Relaxed structures: Ir2CoNi

The outermost plane of Co on both faces of a (100) film of Ir2CoNi was replaced by Fe, Ru or Pt. The film has 16 atoms in its cell. They relaxed, at the in-plane lattice that an earlier step gave it.

A (100) film of Ir2CoNi, about 7 Å thick, spin-polarized, relaxed in PBEsol:
16
Lattice="3.6098 0 0 0 7.4625 0 0 0 18.4149" pbc="T T F"
Ni 0 1.811 6.536
Co 1.805 3.814 6.531
Ir 0 5.62 6.576
Ir 1.805 7.427 6.564
Ir 1.805 1.868 8.236
Ir 0 3.726 8.254
Ni 1.805 5.587 8.333
Co 0 7.459 8.295
Ni 0 1.856 10.082
Co 1.805 3.728 10.12
Ir 0 5.599 10.179
Ir 1.805 7.457 10.161
Ir 1.805 1.889 11.839
Co 0 0.083 11.884
Ir 0 3.696 11.851
Ni 1.805 5.542 11.879

A (100) film of Ir2CoNi, about 7 Å thick, spin-polarized, relaxed in r2SCAN (doubtful):
16
Lattice="3.6098 0 0 0 7.4625 0 0 0 18.4149" pbc="T T F"
Co 1.805 3.761 6.408
Ni 0 1.793 6.489
Ir 0 5.643 6.51
Ir 1.805 7.428 6.52
Ir 1.805 1.87 8.224
Ir 0 3.745 8.221
Co 0 0.005 8.297
Ni 1.805 5.605 8.311
Ni 0 1.873 10.104
Co 1.805 3.737 10.118
Ir 1.805 0.013 10.194
Ir 0 5.601 10.191
Ir 1.805 1.912 11.905
Ir 0 3.697 11.895
Ni 1.805 5.524 11.926
Co 0 0.03 12.007

A (100) film of Ir2CoNi, about 7 Å thick, with Fe for the outermost Co, spin-polarized, relaxed in PBEsol:
16
Lattice="3.6098 0 0 0 7.4625 0 0 0 18.3537" pbc="T T F"
Fe 1.805 3.81 6.419
Ni 0 1.8 6.521
Ir 0 5.629 6.542
Ir 1.805 7.441 6.542
Ir 1.805 1.867 8.224
Ir 0 3.724 8.214
Ni 1.805 5.584 8.295
Co 0 7.459 8.271
Ni 0 1.852 10.058
Co 1.805 3.728 10.083
Ir 0 5.599 10.13
Ir 1.805 7.455 10.139
Ir 1.805 1.898 11.811
Ir 0 3.709 11.811
Ni 1.805 5.531 11.832
Fe 0 0.078 11.935

A (100) film of Ir2CoNi, about 7 Å thick, with Fe for the outermost Co, spin-polarized, relaxed in r2SCAN (doubtful):
16
Lattice="3.6098 0 0 0 7.4625 0 0 0 18.3537" pbc="T T F"
Fe 1.805 3.793 6.327
Ni 0 1.78 6.479
Ir 0 5.643 6.463
Ir 1.805 7.444 6.471
Ir 1.805 1.862 8.216
Ir 0 3.737 8.164
Ni 1.805 5.598 8.277
Co 0 7.458 8.263
Ni 0 1.867 10.077
Co 1.805 3.726 10.091
Ir 0 5.593 10.137
Ir 1.805 0.005 10.19
Ir 1.805 1.912 11.891
Ir 0 3.712 11.882
Ni 1.805 5.511 11.875
Fe 0 0.061 12.027

A (100) film of Ir2CoNi, about 7 Å thick, with Ru for the outermost Co, spin-polarized, relaxed in PBEsol:
16
Lattice="3.6098 0 0 0 7.4625 0 0 0 18.3537" pbc="T T F"
Ru 1.805 3.805 6.413
Ni 0 1.818 6.483
Ir 0 5.634 6.528
Ir 1.805 7.431 6.489
Co 0 0.009 8.24
Ir 1.805 1.848 8.217
Ir 0 3.714 8.238
Ni 1.805 5.591 8.299
Ni 0 1.86 10.054
Co 1.805 3.741 10.114
Ir 0 5.579 10.136
Ir 1.805 7.445 10.116
Ir 1.805 1.903 11.826
Ru 0 0.073 11.94
Ir 0 3.699 11.865
Ni 1.805 5.55 11.871

A (100) film of Ir2CoNi, about 7 Å thick, with Ru for the outermost Co, spin-polarized, relaxed in r2SCAN (doubtful):
16
Lattice="3.6098 0 0 0 7.4625 0 0 0 18.3537" pbc="T T F"
Ni 0 1.789 6.447
Ru 1.805 3.762 6.352
Ir 1.805 7.437 6.438
Ir 0 5.662 6.455
Co 0 0 8.242
Ir 1.805 1.853 8.21
Ir 0 3.738 8.159
Ni 1.805 5.609 8.268
Ni 0 1.878 10.085
Co 1.805 3.732 10.111
Ir 0 5.584 10.144
Ir 1.805 0.006 10.194
Ir 1.805 1.93 11.899
Ir 0 3.706 11.916
Ni 1.805 5.52 11.907
Ru 0 0.031 12.002

A (100) film of Ir2CoNi, about 7 Å thick, with Pt for the outermost Co, spin-polarized, relaxed in PBEsol:
16
Lattice="3.6098 0 0 0 7.4625 0 0 0 18.3537" pbc="T T F"
Pt 1.805 3.73 6.296
Ni 0 1.784 6.485
Ir 0 5.677 6.53
Ir 1.805 7.438 6.542
Ir 0 3.737 8.244
Co 0 0.015 8.299
Ir 1.805 1.853 8.25
Ni 1.805 5.616 8.3
Ir 1.805 0.005 10.11
Ni 0 1.884 10.054
Co 1.805 3.746 10.055
Ir 0 5.584 10.103
Ir 1.805 1.946 11.824
Ir 0 3.707 11.812
Ni 1.805 5.515 11.869
Pt 0 7.462 12.058

A (100) film of Ir2CoNi, about 7 Å thick, with Pt for the outermost Co, spin-polarized, relaxed in r2SCAN (doubtful):
16
Lattice="3.6098 0 0 0 7.4625 0 0 0 18.3537" pbc="T T F"
Pt 1.805 3.724 6.257
Ni 0 1.78 6.431
Ir 0 5.683 6.464
Ir 1.805 7.42 6.481
Ir 1.805 1.845 8.214
Ir 0 3.749 8.212
Co 0 0.017 8.28
Ni 1.805 5.632 8.293
Ir 1.805 0.017 10.141
Ni 0 1.901 10.061
Co 1.805 3.748 10.074
Ir 0 5.576 10.14
Ir 1.805 1.952 11.89
Ir 0 3.689 11.872
Ni 1.805 5.511 11.923
Pt 0 7.456 12.096
